Relaxed structures: Ca2Pd2Ag

In Ca2Pd2Ag, one Ag atom in 6 was replaced by Cu or Cd. All runs used one cell of 30 atoms, in which the atoms and the lattice relaxed.

Ca2Pd2Ag (C2/m), relaxed in r2SCAN:
{"group": "C2/m", "cell": {"a": 9.548, "b": 5.767, "c": 4.487, "beta": 118.02}, "sites": [["Ag", "2c", 0, 0, 0.5], ["Ca", "4i", 0.202, 0.5, 0.702], ["Pd", "4g", 0, 0.2679, 0]]}

Ca2Pd2Ag (started in C2/m), relaxed in r2SCAN+D3(BJ):
{"group": "Immm", "cell": {"a": 4.462, "b": 5.731, "c": 8.33}, "sites": [["Ag", "2b", 0, 0.5, 0.5], ["Ca", "4i", 0, 0, 0.298], ["Pd", "4g", 0, 0.2679, 0]]}

Cu substituting for Ag in Ca2Pd2Ag (C2/m), 1 in 6, relaxed in r2SCAN:
{"group": "C2/m", "cell": {"a": 9.552, "b": 17.237, "c": 8.894, "beta": 117.73}, "sites": [["Ag", "2c", 0, 0, 0.5], ["Ag", "4g", 0, 0.332, 0], ["Ag", "4h", 0, 0.3321, 0.5], ["Ca", "4i", 0.2008, 0.5, 0.6036], ["Ca", "4i", 0.2008, 0.5, 0.0972], ["Ca", "8j", 0.2013, 0.1658, 0.6006], ["Ca", "8j", 0.2023, 0.1659, 0.1012], ["Cu", "2a", 0, 0, 0], ["Pd", "8j", 0.0001, 0.0847, 0.2383], ["Pd", "8j", 0.0007, 0.2413, 0.2506], ["Pd", "8j", 0.0023, 0.4224, 0.2512]]}

Cu substituting for Ag in Ca2Pd2Ag (C2/m), 1 in 6, relaxed in PBEsol (doubtful: it relaxed to a cell whose proportions differ from the given one's by over 8%):
{"group": "C2/m", "cell": {"a": 9.495, "b": 16.956, "c": 8.865, "beta": 117.82}, "sites": [["Ag", "2c", 0, 0, 0.5], ["Ag", "4g", 0, 0.3321, 0], ["Ag", "4h", 0, 0.3322, 0.5], ["Ca", "4i", 0.2003, 0.5, 0.603], ["Ca", "4i", 0.2004, 0.5, 0.0973], ["Ca", "8j", 0.2007, 0.1658, 0.6004], ["Ca", "8j", 0.2018, 0.166, 0.1009], ["Cu", "2a", 0, 0, 0], ["Pd", "8j", 0.0001, 0.0847, 0.239], ["Pd", "8j", 0.0007, 0.2421, 0.2506], ["Pd", "8j", 0.0022, 0.4219, 0.2511]]}

Cu substituting for Ag in Ca2Pd2Ag (C2/m), 1 in 6, relaxed in r2SCAN+D3(BJ):
{"group": "C2/m", "cell": {"a": 9.457, "b": 17.129, "c": 8.842, "beta": 117.86}, "sites": [["Ag", "2c", 0, 0, 0.5], ["Ag", "4g", 0, 0.332, 0], ["Ag", "4h", 0, 0.3321, 0.5], ["Ca", "4i", 0.2008, 0.5, 0.6037], ["Ca", "4i", 0.2009, 0.5, 0.0972], ["Ca", "8j", 0.2012, 0.1657, 0.6006], ["Ca", "8j", 0.2025, 0.166, 0.1013], ["Cu", "2a", 0, 0, 0], ["Pd", "8j", 0.0001, 0.0849, 0.2384], ["Pd", "8j", 0.0008, 0.2413, 0.2507], ["Pd", "8j", 0.0025, 0.4224, 0.2512]]}

Cd substituting for Ag in Ca2Pd2Ag (C2/m), 1 in 6, relaxed in r2SCAN:
{"group": "C2/m", "cell": {"a": 9.573, "b": 17.368, "c": 8.97, "beta": 117.98}, "sites": [["Ag", "2a", 0, 0, 0], ["Ag", "4g", 0, 0.3329, 0], ["Ag", "4h", 0, 0.3331, 0.5], ["Ca", "4i", 0.2, 0.5, 0.6045], ["Ca", "4i", 0.2, 0.5, 0.0954], ["Ca", "8j", 0.2029, 0.1667, 0.1009], ["Ca", "8j", 0.2036, 0.1685, 0.6023], ["Cd", "2c", 0, 0, 0.5], ["Pd", "8j", 0.0002, 0.0889, 0.2518], ["Pd", "8j", 0.0006, 0.2433, 0.7506], ["Pd", "8j", 0.0025, 0.4226, 0.2513]]}

Cd substituting for Ag in Ca2Pd2Ag (C2/m), 1 in 6, relaxed in PBEsol (doubtful: it relaxed to a cell whose proportions differ from the given one's by over 8%):
{"group": "C2/m", "cell": {"a": 9.513, "b": 17.071, "c": 8.947, "beta": 118.09}, "sites": [["Ag", "2a", 0, 0, 0], ["Ag", "4g", 0, 0.3329, 0], ["Ag", "4h", 0, 0.3333, 0.5], ["Ca", "4i", 0.1994, 0.5, 0.6043], ["Ca", "4i", 0.1995, 0.5, 0.0951], ["Ca", "8j", 0.2021, 0.1667, 0.1005], ["Ca", "8j", 0.203, 0.1687, 0.602], ["Cd", "2c", 0, 0, 0.5], ["Pd", "8j", 0.0002, 0.0885, 0.2515], ["Pd", "8j", 0.0007, 0.2441, 0.7504], ["Pd", "8j", 0.0027, 0.422, 0.2513]]}

Cd substituting for Ag in Ca2Pd2Ag (C2/m), 1 in 6, relaxed in r2SCAN+D3(BJ):
{"group": "C2/m", "cell": {"a": 9.473, "b": 17.263, "c": 8.919, "beta": 118.11}, "sites": [["Ag", "2a", 0, 0, 0], ["Ag", "4g", 0, 0.3329, 0], ["Ag", "4h", 0, 0.3332, 0.5], ["Ca", "4i", 0.2, 0.5, 0.6046], ["Ca", "4i", 0.2001, 0.5, 0.0954], ["Ca", "8j", 0.2029, 0.1667, 0.101], ["Ca", "8j", 0.2036, 0.1685, 0.6022], ["Cd", "2c", 0, 0, 0.5], ["Pd", "8j", 0.0002, 0.089, 0.2517], ["Pd", "8j", 0.0007, 0.2433, 0.7506], ["Pd", "8j", 0.0029, 0.4227, 0.2514]]}
